Relaxed structures: InPb2I5

One point defect at a time was put into InPb2I5: Pb vacancy (site 2 of 2); I-on-Pb antisite (site 2 of 2). The perfect cell has 32 atoms. Its lattice was held, and the atoms relaxed.

InPb2I5 (Fmmm), relaxed in r2SCAN:
{"group": "Fmmm", "cell": {"a": 12.674, "b": 12.683, "c": 15.426}, "sites": [["I", "8e", 0.25, 0.25, 0], ["I", "16m", 0, 0.157, 0.1401], ["I", "16n", 0.1572, 0, 0.3598], ["In", "8f", 0.25, 0.25, 0.25], ["Pb", "8g", 0.1644, 0, 0], ["Pb", "8h", 0, 0.1645, 0.5]]}

A neutral Pb vacancy (site 2 of 2) in InPb2I5 (Fmmm), 32-atom cell, relaxed in r2SCAN:
{"group": "Amm2", "cell": {"a": 12.674, "b": 15.426, "c": 12.683}, "sites": [["I", "4c", 0.2482, 0, 0.4843], ["I", "4c", 0.2497, 0, 0.9871], ["I", "4d", 0, 0.138, 0.0982], ["I", "4d", 0, 0.1506, 0.4244], ["I", "4e", 0.5, 0.1392, 0.8904], ["I", "4e", 0.5, 0.1396, 0.5854], ["I", "8f", 0.1572, 0.1402, 0.7388], ["I", "8f", 0.3426, 0.1432, 0.2335], ["In", "8f", 0.1984, 0.2459, 0.041], ["Pb", "2a", 0, 0, 0.6099], ["Pb", "2b", 0.5, 0, 0.0691], ["Pb", "2b", 0.5, 0, 0.4168], ["Pb", "4c", 0.1753, 0, 0.2464], ["Pb", "4c", 0.3452, 0, 0.7559]]}

A neutral Pb vacancy (site 2 of 2) in InPb2I5 (Fmmm), 32-atom cell, relaxed in PBEsol:
{"group": "Amm2", "cell": {"a": 12.361, "b": 14.847, "c": 12.357}, "sites": [["I", "4c", 0.2486, 0, 0.991], ["I", "4c", 0.2488, 0, 0.4908], ["I", "4d", 0, 0.1384, 0.0931], ["I", "4d", 0, 0.1477, 0.4169], ["I", "4e", 0.5, 0.1432, 0.8929], ["I", "4e", 0.5, 0.1438, 0.5861], ["I", "8f", 0.1577, 0.1436, 0.743], ["I", "8f", 0.3449, 0.144, 0.24], ["In", "8f", 0.2107, 0.2456, 0.0344], ["Pb", "2a", 0, 0, 0.6124], ["Pb", "2b", 0.5, 0, 0.0772], ["Pb", "2b", 0.5, 0, 0.4054], ["Pb", "4c", 0.1631, 0, 0.2455], ["Pb", "4c", 0.3484, 0, 0.748]]}

A neutral I-on-Pb antisite (site 2 of 2) in InPb2I5 (Fmmm), 32-atom cell, relaxed in r2SCAN:
{"group": "Amm2", "cell": {"a": 12.674, "b": 15.426, "c": 12.683}, "sites": [["I", "2a", 0, 0, 0.9212], ["I", "4c", 0.2245, 0, 0.9793], ["I", "4c", 0.2558, 0, 0.4869], ["I", "4d", 0, 0.1376, 0.4259], ["I", "4d", 0, 0.1549, 0.1304], ["I", "4e", 0.5, 0.1329, 0.9024], ["I", "4e", 0.5, 0.1397, 0.5911], ["I", "8f", 0.1647, 0.1446, 0.7321], ["I", "8f", 0.3417, 0.1366, 0.2269], ["In", "8f", 0.2178, 0.2499, 0.5181], ["Pb", "2a", 0, 0, 0.6207], ["Pb", "2b", 0.5, 0, 0.0963], ["Pb", "2b", 0.5, 0, 0.4184], ["Pb", "4c", 0.1609, 0, 0.2563], ["Pb", "4c", 0.3452, 0, 0.7452]]}

A neutral I-on-Pb antisite (site 2 of 2) in InPb2I5 (Fmmm), 32-atom cell, relaxed in PBEsol:
{"group": "Amm2", "cell": {"a": 12.361, "b": 14.847, "c": 12.357}, "sites": [["I", "2a", 0, 0, 0.9051], ["I", "4c", 0.2506, 0, 0.4979], ["I", "4c", 0.2508, 0, 0.9982], ["I", "4d", 0, 0.1427, 0.4121], ["I", "4d", 0, 0.1496, 0.1089], ["I", "4e", 0.5, 0.1427, 0.897], ["I", "4e", 0.5, 0.143, 0.5893], ["I", "8f", 0.1558, 0.1485, 0.7422], ["I", "8f", 0.3427, 0.1436, 0.2487], ["In", "8f", 0.2407, 0.2425, 0.5109], ["Pb", "2a", 0, 0, 0.6078], ["Pb", "2b", 0.5, 0, 0.0803], ["Pb", "2b", 0.5, 0, 0.3994], ["Pb", "4c", 0.1569, 0, 0.2511], ["Pb", "4c", 0.3436, 0, 0.7456]]}
